Relaxed structures: Zn5S2Se2Te

In Zn5S2Se2Te, every Zn atom was replaced by Mg or Cd. Each began in the structure of Zn5S2Se2Te, and the atoms and the lattice relaxed within its symmetry.

Zn5S2Se2Te (I-4m2), relaxed in optB88-vdW (SIESTA):
{"group": "I-4m2", "cell": {"a": 4.075, "c": 28.503}, "sites": [["S", "4f", 0, 0.5, 0.5448], ["Se", "4f", 0, 0.5, 0.1402], ["Te", "2d", 0, 0.5, 0.75], ["Zn", "2a", 0, 0, 0], ["Zn", "4e", 0, 0, 0.1911], ["Zn", "4e", 0, 0, 0.4105]]}

Mg5S2Se2Te (I-4m2), relaxed in optB88-vdW (SIESTA):
{"group": "I-4m2", "cell": {"a": 4.268, "c": 29.486}, "sites": [["Mg", "2a", 0, 0, 0], ["Mg", "4e", 0, 0, 0.1903], ["Mg", "4e", 0, 0, 0.411], ["S", "4f", 0, 0.5, 0.5443], ["Se", "4f", 0, 0.5, 0.1394], ["Te", "2d", 0, 0.5, 0.75]]}

Cd5S2Se2Te (I-4m2), relaxed in optB88-vdW (SIESTA):
{"group": "I-4m2", "cell": {"a": 4.377, "c": 30.604}, "sites": [["Cd", "2a", 0, 0, 0], ["Cd", "4e", 0, 0, 0.1918], ["Cd", "4e", 0, 0, 0.4095], ["S", "4f", 0, 0.5, 0.5452], ["Se", "4f", 0, 0.5, 0.1411], ["Te", "2d", 0, 0.5, 0.75]]}
